Relaxed structures: Nb4AsP3

In Nb4AsP3, one As atom in 4 (site 2 of 2) was replaced by Ge, Se or Pb. All runs used one cell of 32 atoms, in which the atoms and the lattice relaxed.

Nb4AsP3 (Pm), relaxed in r2SCAN:
{"group": "Pm", "cell": {"a": 6.741, "b": 3.367, "c": 12.029, "beta": 106.22}, "sites": [["As", "1b", 0.5402, 0.5, 0.5828], ["As", "1b", 0.6657, 0.5, 0.3311], ["Nb", "1a", 0.24, 0, 0.4973], ["Nb", "1a", 0.3648, 0, 0.2457], ["Nb", "1a", 0.7613, 0, 0.5029], ["Nb", "1a", 0.8794, 0, 0.2448], ["Nb", "1b", 0.2511, 0.5, 0.0006], ["Nb", "1b", 0.3742, 0.5, 0.7544], ["Nb", "1b", 0.7489, 0.5, 0.9996], ["Nb", "1b", 0.8806, 0.5, 0.7542], ["P", "1a", 0.0394, 0, 0.0793], ["P", "1a", 0.1678, 0, 0.8354], ["P", "1a", 0.5411, 0, 0.0825], ["P", "1a", 0.6671, 0, 0.834], ["P", "1b", 0.0452, 0.5, 0.5863], ["P", "1b", 0.1638, 0.5, 0.3302]]}

Nb4AsP3 (Pm), relaxed in PBEsol:
{"group": "Pm", "cell": {"a": 6.704, "b": 3.348, "c": 11.862, "beta": 106.37}, "sites": [["As", "1b", 0.5401, 0.5, 0.5825], ["As", "1b", 0.6656, 0.5, 0.3306], ["Nb", "1a", 0.24, 0, 0.4978], ["Nb", "1a", 0.3647, 0, 0.2456], ["Nb", "1a", 0.7617, 0, 0.5033], ["Nb", "1a", 0.8794, 0, 0.2447], ["Nb", "1b", 0.2513, 0.5, 0.0007], ["Nb", "1b", 0.3746, 0.5, 0.7551], ["Nb", "1b", 0.7488, 0.5, 0.9997], ["Nb", "1b", 0.8809, 0.5, 0.7548], ["P", "1a", 0.039, 0, 0.0786], ["P", "1a", 0.1677, 0, 0.8352], ["P", "1a", 0.541, 0, 0.0823], ["P", "1a", 0.6669, 0, 0.8337], ["P", "1b", 0.0451, 0.5, 0.5864], ["P", "1b", 0.1636, 0.5, 0.3301]]}

Nb4AsP3 (Pm), relaxed in r2SCAN+rVV10:
{"group": "Pm", "cell": {"a": 6.729, "b": 3.361, "c": 11.994, "beta": 106.24}, "sites": [["As", "1b", 0.5402, 0.5, 0.5827], ["As", "1b", 0.6657, 0.5, 0.331], ["Nb", "1a", 0.2401, 0, 0.4973], ["Nb", "1a", 0.3649, 0, 0.2458], ["Nb", "1a", 0.7612, 0, 0.5029], ["Nb", "1a", 0.8793, 0, 0.2449], ["Nb", "1b", 0.2512, 0.5, 0.0007], ["Nb", "1b", 0.3742, 0.5, 0.7543], ["Nb", "1b", 0.7489, 0.5, 0.9997], ["Nb", "1b", 0.8805, 0.5, 0.7541], ["P", "1a", 0.0394, 0, 0.0793], ["P", "1a", 0.1678, 0, 0.8353], ["P", "1a", 0.5411, 0, 0.0826], ["P", "1a", 0.667, 0, 0.8339], ["P", "1b", 0.0451, 0.5, 0.5863], ["P", "1b", 0.1638, 0.5, 0.3303]]}

Ge substituting for As (site 2 of 2) in Nb4AsP3 (Pm), 1 in 4, relaxed in r2SCAN:
32
Lattice="0 -6.764 0 6.7304 0 0.0047 -3.3571 -3.382 11.5148" pbc="T T T"
Nb 1.687 -5.073 0.004
Nb 1.693 -1.691 0.005
P -0.002 -6.763 0.914
P -0.002 -3.383 0.914
P 3.365 -6.758 0.969
P 3.365 -3.388 0.969
Nb 1.627 -6.768 2.84
Nb 5.097 -6.768 2.836
Nb 1.627 -3.378 2.84
Nb 5.097 -3.378 2.836
P -0.009 -5.073 3.802
Ge 3.362 -5.073 3.826
P -0.007 -1.691 3.807
As 3.368 -1.691 3.817
Nb -0.053 -6.758 5.724
Nb -0.053 -3.388 5.724
Nb 3.44 -6.774 5.796
Nb 3.44 -3.372 5.796
P -1.661 -8.455 6.749
As 1.677 -8.455 6.709
P -1.668 -5.073 6.736
As 1.685 -5.073 6.696
Nb -0.015 -8.455 8.684
Nb 3.397 -8.455 8.687
Nb -0.014 -5.073 8.684
Nb 3.396 -5.073 8.679
P -1.675 -6.762 9.616
P 1.69 -6.762 9.603
P -1.675 -3.384 9.616
P 1.69 -3.384 9.603
Nb 1.686 -8.455 11.509
Nb 1.681 -5.073 11.51

Ge substituting for As (site 2 of 2) in Nb4AsP3 (Pm), 1 in 4, relaxed in PBEsol:
32
Lattice="0 -6.7244 0 6.7021 0 0.005 -3.3425 -3.3622 11.3324" pbc="T T T"
Nb 1.681 -5.043 0.008
Nb 1.686 -1.681 0.009
P -0.003 -6.724 0.891
P -0.003 -3.362 0.891
P 3.35 -6.719 0.951
P 3.35 -3.368 0.951
Nb 1.616 -6.73 2.802
Nb 5.078 -6.73 2.796
Nb 1.616 -3.356 2.802
Nb 5.078 -3.356 2.796
P -0.009 -5.043 3.74
P -0.008 -1.681 3.744
Ge 3.347 -5.043 3.754
As 3.352 -1.681 3.751
Nb -0.055 -6.723 5.641
Nb -0.055 -3.363 5.641
Nb 3.429 -6.732 5.712
Nb 3.429 -3.355 5.712
P -1.651 -8.406 6.641
As 1.671 -8.406 6.597
P -1.662 -5.043 6.628
As 1.681 -5.043 6.583
Nb -0.013 -5.043 8.546
Nb 3.383 -5.043 8.547
Nb -0.014 -8.406 8.551
Nb 3.383 -8.406 8.55
P 1.684 -6.722 9.446
P 1.684 -3.364 9.446
P -1.667 -6.722 9.461
P -1.667 -3.364 9.461
Nb 1.678 -8.406 11.33
Nb 1.673 -5.043 11.331

Ge substituting for As (site 2 of 2) in Nb4AsP3 (Pm), 1 in 4, relaxed in r2SCAN+rVV10:
32
Lattice="0 -6.753 0 6.72 0 0.0049 -3.3517 -3.3765 11.4766" pbc="T T T"
Nb 1.684 -5.065 0.004
Nb 1.691 -1.688 0.005
P -0.002 -6.752 0.91
P -0.002 -3.377 0.91
P 3.36 -6.748 0.965
P 3.36 -3.382 0.965
Nb 1.625 -6.757 2.832
Nb 5.089 -6.757 2.827
Nb 1.625 -3.372 2.832
Nb 5.089 -3.372 2.827
P -0.009 -5.065 3.789
Ge 3.356 -5.065 3.812
P -0.007 -1.688 3.794
As 3.363 -1.688 3.804
Nb -0.052 -6.747 5.706
Nb -0.052 -3.382 5.706
Nb 3.434 -6.763 5.777
Nb 3.434 -3.366 5.777
P -1.658 -8.441 6.726
As 1.674 -8.441 6.686
P -1.666 -5.065 6.713
As 1.682 -5.065 6.673
Nb -0.014 -8.441 8.657
Nb 3.391 -8.441 8.66
Nb -0.013 -5.065 8.657
Nb 3.391 -5.065 8.652
P -1.672 -6.751 9.584
P 1.688 -6.751 9.571
P -1.672 -3.378 9.584
P 1.688 -3.379 9.571
Nb 1.684 -8.441 11.471
Nb 1.679 -5.065 11.472

Se substituting for As (site 2 of 2) in Nb4AsP3 (Pm), 1 in 4, relaxed in r2SCAN:
32
Lattice="0 -6.7329 0 6.7461 0 0.0023 -3.3692 -3.3665 11.5396" pbc="T T T"
Nb 1.693 -5.05 0.008
Nb 1.688 -1.683 0.005
P -0.001 -6.733 0.913
P 3.372 -6.738 0.947
P -0.001 -3.366 0.913
P 3.372 -3.362 0.947
Nb 1.626 -6.741 2.834
Nb 5.114 -6.741 2.823
Nb 1.626 -3.359 2.834
Nb 5.114 -3.359 2.823
P -0.008 -5.05 3.808
Se 3.378 -5.05 3.823
P -0.008 -1.683 3.812
As 3.376 -1.683 3.824
Nb -0.056 -6.731 5.735
Nb -0.056 -3.368 5.735
Nb 3.44 -6.741 5.812
Nb 3.44 -3.358 5.812
As 1.679 -8.416 6.731
As 1.681 -5.05 6.734
P -1.67 -8.416 6.769
P -1.67 -5.05 6.772
Nb -0.018 -8.416 8.705
Nb 3.4 -8.416 8.702
Nb -0.018 -5.05 8.705
Nb 3.4 -5.05 8.705
P -1.681 -6.734 9.641
P 1.69 -6.734 9.627
P -1.681 -3.366 9.641
P 1.69 -3.366 9.627
Nb 1.682 -8.416 11.538
Nb 1.687 -5.05 11.536

Se substituting for As (site 2 of 2) in Nb4AsP3 (Pm), 1 in 4, relaxed in PBEsol:
32
Lattice="0 -6.6878 0 6.7006 0 0.0019 -3.347 -3.3439 11.4008" pbc="T T T"
Nb 1.682 -5.016 0.011
Nb 5.017 -5.016 0.001
Nb 1.677 -1.672 0.009
P 0 -6.687 0.898
P 3.349 -6.693 0.933
P 0 -3.344 0.898
P 3.349 -3.339 0.933
Nb 1.619 -6.692 2.805
Nb 5.077 -6.692 2.793
Nb 1.619 -3.34 2.805
Nb 5.077 -3.339 2.793
P -0.008 -5.016 3.763
Se 3.355 -5.016 3.773
P -0.008 -1.672 3.765
As 3.354 -1.672 3.774
Nb -0.057 -6.686 5.668
Nb 3.417 -6.691 5.741
Nb -0.057 -3.346 5.668
Nb 3.417 -3.34 5.741
As 1.668 -8.36 6.645
P -1.66 -8.36 6.686
P -1.659 -5.016 6.691
As 1.669 -5.016 6.651
Nb -0.018 -8.36 8.602
Nb 3.376 -8.36 8.599
Nb -0.018 -5.016 8.603
Nb 3.376 -5.016 8.603
P -1.671 -6.689 9.523
P 1.678 -6.689 9.507
P -1.671 -3.343 9.523
P 1.678 -3.343 9.507
Nb 1.675 -5.016 11.4

Se substituting for As (site 2 of 2) in Nb4AsP3 (Pm), 1 in 4, relaxed in r2SCAN+rVV10:
32
Lattice="0 -6.7221 0 6.7337 0 0.0022 -3.3631 -3.361 11.5041" pbc="T T T"
Nb 1.69 -5.042 0.009
Nb 1.685 -1.681 0.006
P -0.001 -6.722 0.91
P 3.366 -6.727 0.944
P -0.001 -3.361 0.91
P 3.366 -3.356 0.944
Nb 1.625 -6.729 2.827
Nb 5.103 -6.73 2.816
Nb 1.625 -3.354 2.827
Nb 5.103 -3.354 2.816
P -0.008 -5.042 3.797
Se 3.371 -5.042 3.811
P -0.008 -1.681 3.801
As 3.37 -1.681 3.812
Nb -0.055 -6.72 5.718
Nb -0.055 -3.363 5.718
Nb 3.433 -6.73 5.793
Nb 3.433 -3.353 5.793
P -1.667 -8.403 6.747
As 1.676 -8.403 6.709
As 1.678 -5.042 6.713
P -1.667 -5.042 6.751
Nb -0.017 -8.403 8.678
Nb 3.393 -8.403 8.675
Nb -0.017 -5.042 8.678
Nb 3.394 -5.042 8.678
P -1.678 -6.723 9.611
P 1.687 -6.723 9.596
P -1.678 -3.36 9.611
P 1.687 -3.36 9.596
Nb 1.679 -8.403 11.503
Nb 1.684 -5.042 11.501

Pb substituting for As (site 2 of 2) in Nb4AsP3 (Pm), 1 in 4, relaxed in r2SCAN:
32
Lattice="0 -6.8179 0 6.7594 0 0.0095 -3.3635 -3.4089 11.5688" pbc="T T T"
P -0.005 -6.82 0.867
P -0.005 -3.407 0.867
P 3.377 -6.822 0.971
P 3.377 -3.405 0.971
Nb 1.571 -6.901 2.805
Nb 5.171 -6.899 2.806
Nb 1.571 -3.325 2.805
Nb 5.171 -3.327 2.806
P -0.014 -5.113 3.77
Pb 3.364 -5.113 3.845
P -0.011 -1.704 3.86
As 3.382 -1.704 3.863
Nb -0.046 -6.798 5.76
Nb -0.046 -3.429 5.76
Nb 3.472 -6.893 5.922
Nb 3.472 -3.334 5.922
As 1.709 -5.113 6.744
P -1.623 -8.522 6.817
As 1.661 -8.522 6.774
P -1.668 -5.113 6.781
Nb 3.423 -8.522 8.746
Nb -0.004 -5.113 8.732
Nb 3.422 -5.113 8.732
Nb -0.005 -8.522 8.752
P -1.672 -6.814 9.664
P 1.706 -6.814 9.653
P -1.672 -3.413 9.664
P 1.706 -3.413 9.653
Nb 1.689 -5.113 11.548
Nb -1.665 -8.522 11.563
Nb 1.691 -8.522 11.557
Nb -1.661 -5.113 11.556

Pb substituting for As (site 2 of 2) in Nb4AsP3 (Pm), 1 in 4, relaxed in PBEsol:
32
Lattice="0 -6.7738 0 6.716 0 0.0098 -3.3413 -3.3869 11.4249" pbc="T T T"
P -0.005 -6.776 0.846
P -0.005 -3.385 0.846
P 3.356 -6.779 0.956
P 3.356 -3.382 0.956
Nb 1.56 -6.859 2.773
Nb 5.139 -6.857 2.773
Nb 1.56 -3.302 2.773
Nb 5.139 -3.304 2.773
P -0.015 -5.08 3.72
Pb 3.343 -5.08 3.791
P -0.012 -1.693 3.819
As 3.359 -1.693 3.81
Nb -0.046 -6.75 5.693
Nb -0.046 -3.411 5.693
Nb 3.451 -6.85 5.852
Nb 3.451 -3.311 5.852
P -1.61 -8.467 6.732
As 1.648 -8.467 6.687
P -1.661 -5.08 6.696
As 1.701 -5.08 6.658
Nb -0.004 -8.467 8.648
Nb 3.401 -8.467 8.642
Nb -0.003 -5.08 8.626
Nb 3.4 -5.08 8.63
P -1.66 -6.77 9.541
P 1.695 -6.77 9.528
P -1.66 -3.391 9.541
P 1.695 -3.391 9.528
Nb -1.652 -8.467 11.424
Nb 1.68 -8.467 11.417
Nb -1.65 -5.08 11.415
Nb 1.678 -5.08 11.407

Pb substituting for As (site 2 of 2) in Nb4AsP3 (Pm), 1 in 4, relaxed in r2SCAN+rVV10:
32
Lattice="0 -6.8064 0 6.7486 0 0.0094 -3.3583 -3.4032 11.53" pbc="T T T"
P -0.005 -6.808 0.863
P -0.005 -3.401 0.863
P 3.372 -6.81 0.968
P 3.372 -3.399 0.968
Nb 1.57 -6.889 2.798
Nb 5.162 -6.887 2.799
Nb 1.57 -3.32 2.798
Nb 5.162 -3.322 2.799
P -0.014 -5.105 3.758
Pb 3.359 -5.105 3.83
P -0.011 -1.702 3.849
As 3.376 -1.702 3.849
Nb -0.045 -6.786 5.742
Nb -0.045 -3.424 5.742
Nb 3.465 -6.881 5.901
Nb 3.465 -3.329 5.901
As 1.658 -8.508 6.75
As 1.707 -5.105 6.72
P -1.621 -8.508 6.794
P -1.666 -5.105 6.757
Nb -0.005 -8.508 8.722
Nb 3.417 -8.508 8.716
Nb -0.003 -5.105 8.702
Nb 3.416 -5.105 8.702
P -1.669 -6.803 9.631
P 1.703 -6.802 9.619
P -1.669 -3.407 9.631
P 1.703 -3.407 9.619
Nb -1.662 -8.508 11.526
Nb 1.688 -8.508 11.52
Nb -1.659 -5.105 11.518
Nb 1.686 -5.105 11.51
